Relaxed structures: LuLaO2

In LuLaO2, every O atom was replaced by C or N. Each began in the structure of LuLaO2, and the atoms and the lattice relaxed within its symmetry.

LuLaO2 (R-3m), relaxed in r2SCAN+rVV10:
{"group": "R-3m", "cell": {"a": 3.385, "c": 17.959}, "sites": [["La", "3a", 0, 0, 0], ["Lu", "3b", 0, 0, 0.5], ["O", "6c", 0, 0, 0.2295]]}

LuLaC2 (R-3m), relaxed in PBEsol:
{"group": "R-3m", "cell": {"a": 3.619, "c": 17.697}, "sites": [["C", "6c", 0, 0, 0.2389], ["La", "3a", 0, 0, 0], ["Lu", "3b", 0, 0, 0.5]]}

LuLaC2 (R-3m), relaxed in r2SCAN+rVV10:
{"group": "R-3m", "cell": {"a": 3.657, "c": 17.831}, "sites": [["C", "6c", 0, 0, 0.2393], ["La", "3a", 0, 0, 0], ["Lu", "3b", 0, 0, 0.5]]}

LuLaN2 (R-3m), relaxed in PBEsol:
{"group": "R-3m", "cell": {"a": 3.503, "c": 17.4}, "sites": [["La", "3a", 0, 0, 0], ["Lu", "3b", 0, 0, 0.5], ["N", "6c", 0, 0, 0.2424]]}

LuLaN2 (R-3m), relaxed in r2SCAN+rVV10:
{"group": "R-3m", "cell": {"a": 3.523, "c": 17.488}, "sites": [["La", "3a", 0, 0, 0], ["Lu", "3b", 0, 0, 0.5], ["N", "6c", 0, 0, 0.2424]]}

LuLaC2 (R-3m), held on the lattice of LuLaO2, relaxed in r2SCAN:
{"group": "R-3m", "cell": {"a": 3.396, "c": 18.078}, "sites": [["C", "6c", 0, 0, 0.2384], ["La", "3a", 0, 0, 0], ["Lu", "3b", 0, 0, 0.5]]}

LuLaC2 (R-3m), held on the lattice of LuLaO2, relaxed in PBEsol:
{"group": "R-3m", "cell": {"a": 3.374, "c": 17.675}, "sites": [["C", "6c", 0, 0, 0.2381], ["La", "3a", 0, 0, 0], ["Lu", "3b", 0, 0, 0.5]]}

LuLaC2 (R-3m), held on the lattice of LuLaO2, relaxed in r2SCAN+rVV10:
{"group": "R-3m", "cell": {"a": 3.385, "c": 17.959}, "sites": [["C", "6c", 0, 0, 0.2382], ["La", "3a", 0, 0, 0], ["Lu", "3b", 0, 0, 0.5]]}
